Relaxed structures: InP

Films of InP with (10-10) faces were cut to different thicknesses. Each has the bulk's composition, and bare surfaces. The in-plane lattice was held at the bulk's, and all atoms relaxed.

The (10-10) surface of InP (P63mc), 3.6 Å film, relaxed in PBE (Quantum ESPRESSO):
4
Lattice="6.9082 0 0 0 4.2105 0 0 0 14.2143" pbc="T T F"
P 5.807 2.105 6.18
In 0.065 0 6.975
In 3.519 2.105 7.24
P 2.353 0 8.034

The (10-10) surface of InP (P63mc), 7.3 Å film, relaxed in PBE (Quantum ESPRESSO):
8
Lattice="6.9082 0 0 0 4.2105 0 0 0 17.8573" pbc="T T F"
P 5.972 2.105 6.205
In 3.637 2.105 7.062
In 6.656 0 7.529
P 2.387 0 7.784
P 5.841 0 10.073
In 3.202 0 10.328
In 0.183 2.105 10.796
P 2.518 2.105 11.652

The (10-10) surface of InP (P63mc), 10.9 Å film, relaxed in PBE (Quantum ESPRESSO):
12
Lattice="6.9082 0 0 0 4.2105 0 0 0 21.5004" pbc="T T F"
P 6.026 2.105 6.224
In 3.685 2.105 7.033
In 6.68 0 7.57
P 2.414 0 7.738
P 5.886 0 10.075
In 3.288 0 10.219
In 6.742 2.105 11.281
P 2.432 2.105 11.425
P 5.868 2.105 13.763
In 3.226 2.105 13.93
In 0.23 0 14.468
P 2.572 0 15.277

The (10-10) surface of InP (P63mc), 14.6 Å film, relaxed in PBE (Quantum ESPRESSO):
16
Lattice="6.9082 0 0 0 4.2105 0 0 0 25.1434" pbc="T T F"
P 6.051 2.105 6.229
In 3.706 2.105 7.023
In 6.695 0 7.583
P 2.432 0 7.725
P 5.913 0 10.088
In 3.322 0 10.195
In 6.749 2.105 11.314
P 2.437 2.105 11.386
In 3.295 2.105 13.829
P 5.891 2.105 13.757
In 6.776 0 14.948
P 2.459 0 15.056
P 5.886 0 17.418
In 3.241 0 17.561
In 0.252 2.105 18.12
P 2.597 2.105 18.915
